Relaxed structures: PtPdAuCd

Biaxial strain was applied to PtPdAuCd in the (001) plane. Positive strain is tensile. Indices refer to the conventional cell of the ordered crystal (P2/m). The atoms and the rest of the lattice relaxed, so that the only stress is the imposed one.

PtPdAuCd (P2/m), -1.5% biaxial strain in the (001) plane, relaxed in PBEsol (VASP):
{"group": "P2/m", "cell": {"a": 4.769, "b": 2.845, "c": 4.947, "beta": 108.38}, "sites": [["Au", "1a", 0, 0, 0], ["Cd", "1f", 0, 0.5, 0.5], ["Pd", "1e", 0.5, 0.5, 0], ["Pt", "1g", 0.5, 0, 0.5]]}

PtPdAuCd (P2/m), +1.5% biaxial strain in the (001) plane, relaxed in PBEsol (VASP):
{"group": "P2/m", "cell": {"a": 4.838, "b": 2.931, "c": 4.915, "beta": 109.32}, "sites": [["Au", "1a", 0, 0, 0], ["Cd", "1e", 0.5, 0.5, 0], ["Pd", "1f", 0, 0.5, 0.5], ["Pt", "1g", 0.5, 0, 0.5]]}

PtPdAuCd (P2/m), +3% biaxial strain in the (001) plane, relaxed in PBEsol (VASP):
{"group": "P2/m", "cell": {"a": 4.789, "b": 2.975, "c": 4.987, "beta": 109.91}, "sites": [["Au", "1a", 0, 0, 0], ["Cd", "1e", 0.5, 0.5, 0], ["Pd", "1f", 0, 0.5, 0.5], ["Pt", "1g", 0.5, 0, 0.5]]}

PtPdAuCd (P2/m), +3% biaxial strain in the (001) plane, other dimensions held, relaxed in PBEsol (VASP):
{"group": "P2/m", "cell": {"a": 4.905, "b": 2.975, "c": 4.987, "beta": 109.34}, "sites": [["Au", "1a", 0, 0, 0], ["Cd", "1e", 0.5, 0.5, 0], ["Pd", "1f", 0, 0.5, 0.5], ["Pt", "1g", 0.5, 0, 0.5]]}
